Relaxed structures: LaCo2B2

One point defect at a time was put into LaCo2B2: B vacancy; Co vacancy; La-on-Co antisite. The perfect cell has 25 atoms. Its lattice was held, and the atoms relaxed.

LaCo2B2 (I4/mmm), relaxed in PBEsol (VASP):
{"group": "I4/mmm", "cell": {"a": 3.559, "c": 10.114}, "sites": [["B", "4e", 0, 0, 0.3341], ["Co", "4d", 0, 0.5, 0.25], ["La", "2a", 0, 0, 0]]}

A neutral B vacancy in LaCo2B2 (I4/mmm), 25-atom cell, relaxed in PBEsol (VASP):
{"group": "I4", "cell": {"a": 7.957, "c": 10.114}, "sites": [["B", "2a", 0, 0, 0.9293], ["B", "8c", 0.0987, 0.2997, 0.4322], ["B", "8c", 0.1036, 0.3009, 0.7683], ["Co", "4b", 0, 0.5, 0.3488], ["Co", "8c", 0.0981, 0.7989, 0.8492], ["Co", "8c", 0.1007, 0.801, 0.3525], ["La", "2a", 0, 0, 0.5988], ["La", "8c", 0.1013, 0.3019, 0.0999]]}

A neutral Co vacancy in LaCo2B2 (I4/mmm), 25-atom cell, relaxed in PBEsol (VASP):
{"group": "I-4", "cell": {"a": 7.957, "c": 10.114}, "sites": [["B", "4e", 0, 0, 0.3402], ["B", "8g", 0.0934, 0.3152, 0.1934], ["B", "8g", 0.0938, 0.2988, 0.8346], ["Co", "2d", 0, 0.5, 0.75], ["Co", "8g", 0.1006, 0.8069, 0.2508], ["Co", "8g", 0.1044, 0.7992, 0.745], ["La", "2a", 0, 0, 0], ["La", "8g", 0.0993, 0.302, 0.4961]]}

A neutral La-on-Co antisite in LaCo2B2 (I4/mmm), 25-atom cell, relaxed in PBEsol (VASP):
{"group": "I-4", "cell": {"a": 7.957, "c": 10.114}, "sites": [["B", "4e", 0, 0, 0.3403], ["B", "8g", 0.1003, 0.3003, 0.8351], ["B", "8g", 0.1189, 0.2616, 0.1375], ["Co", "2d", 0, 0.5, 0.75], ["Co", "8g", 0.098, 0.7977, 0.748], ["Co", "8g", 0.1001, 0.8027, 0.2509], ["La", "2a", 0, 0, 0], ["La", "2c", 0, 0.5, 0.25], ["La", "8g", 0.0967, 0.2936, 0.5019]]}
